Relaxed structures: PtNiAl2

Shear strain was applied to PtNiAl2 between [010] and [001]. The strain is the decrease of the right angle between them, in hundredths of a radian. Indices refer to the conventional cell of the ordered crystal (Pmmm). On the tetragonal axes of the simpler crystal in which Al and Ni aren't told apart, [001] is of the type <001> and [010] is of the type <100>. Only the atoms relaxed in the strained cells.

PtNiAl2 (P4/mmm), relaxed in PBEsol (VASP):
{"group": "P4/mmm", "cell": {"a": 2.971, "c": 5.907}, "sites": [["Al", "2g", 0, 0, 0.2308], ["Ni", "1c", 0.5, 0.5, 0], ["Pt", "1d", 0.5, 0.5, 0.5]]}

PtNiAl2 (started in P4/mmm), relaxed in optB88-vdW (CP2K):
{"group": "Pmmm", "cell": {"a": 3.016, "b": 3.018, "c": 5.904}, "sites": [["Al", "2q", 0, 0, 0.2307], ["Ni", "1f", 0.5, 0.5, 0], ["Pt", "1h", 0.5, 0.5, 0.5]]}

PtNiAl2 (P4/mmm), +1.12% shear strain between [010] and [001], relaxed in PBEsol (VASP):
{"group": "P2/m", "cell": {"a": 2.984, "b": 2.959, "c": 5.905, "beta": 90.64}, "sites": [["Al", "2m", 0.0002, 0, 0.7692], ["Ni", "1e", 0.5, 0.5, 0], ["Pt", "1h", 0.5, 0.5, 0.5]]}

PtNiAl2 (P4/mmm), +1.12% shear strain between [010] and [001], relaxed in r2SCAN (VASP):
{"group": "P2/m", "cell": {"a": 2.984, "b": 2.966, "c": 5.904, "beta": 90.64}, "sites": [["Al", "2m", 0.0002, 0, 0.7694], ["Ni", "1e", 0.5, 0.5, 0], ["Pt", "1h", 0.5, 0.5, 0.5]]}

PtNiAl2 (P4/mmm), +1.12% shear strain between [010] and [001], relaxed in optB88-vdW (CP2K):
{"group": "P2/m", "cell": {"a": 3.026, "b": 3.008, "c": 5.903, "beta": 90.64}, "sites": [["Al", "2m", 0.0003, 0, 0.7693], ["Ni", "1e", 0.5, 0.5, 0], ["Pt", "1h", 0.5, 0.5, 0.5]]}

PtNiAl2 (P4/mmm), +2.25% shear strain between [010] and [001], relaxed in PBEsol (VASP):
{"group": "P2/m", "cell": {"a": 2.984, "b": 2.959, "c": 5.905, "beta": 91.29}, "sites": [["Al", "2m", 0.0005, 0, 0.7692], ["Ni", "1e", 0.5, 0.5, 0], ["Pt", "1h", 0.5, 0.5, 0.5]]}

PtNiAl2 (P4/mmm), +2.25% shear strain between [010] and [001], relaxed in r2SCAN (VASP):
{"group": "P2/m", "cell": {"a": 2.984, "b": 2.966, "c": 5.905, "beta": 91.29}, "sites": [["Al", "2m", 0.0004, 0, 0.7694], ["Ni", "1e", 0.5, 0.5, 0], ["Pt", "1h", 0.5, 0.5, 0.5]]}

PtNiAl2 (P4/mmm), +2.25% shear strain between [010] and [001], relaxed in optB88-vdW (CP2K):
{"group": "P2/m", "cell": {"a": 3.027, "b": 3.008, "c": 5.903, "beta": 91.29}, "sites": [["Al", "2m", 0.0006, 0, 0.7693], ["Ni", "1e", 0.5, 0.5, 0], ["Pt", "1h", 0.5, 0.5, 0.5]]}

PtNiAl2 (P4/mmm), +3.38% shear strain between [010] and [001], relaxed in PBEsol (VASP):
{"group": "P2/m", "cell": {"a": 2.985, "b": 2.959, "c": 5.905, "beta": 91.94}, "sites": [["Al", "2m", 0.0007, 0, 0.7692], ["Ni", "1e", 0.5, 0.5, 0], ["Pt", "1h", 0.5, 0.5, 0.5]]}

PtNiAl2 (P4/mmm), +3.38% shear strain between [010] and [001], relaxed in r2SCAN (VASP):
{"group": "P2/m", "cell": {"a": 2.985, "b": 2.966, "c": 5.905, "beta": 91.94}, "sites": [["Al", "2m", 0.0005, 0, 0.7694], ["Ni", "1e", 0.5, 0.5, 0], ["Pt", "1h", 0.5, 0.5, 0.5]]}

PtNiAl2 (P4/mmm), +3.38% shear strain between [010] and [001], relaxed in optB88-vdW (CP2K):
{"group": "P2/m", "cell": {"a": 3.027, "b": 3.008, "c": 5.904, "beta": 91.94}, "sites": [["Al", "2m", 0.0008, 0, 0.7693], ["Ni", "1e", 0.5, 0.5, 0], ["Pt", "1h", 0.5, 0.5, 0.5]]}
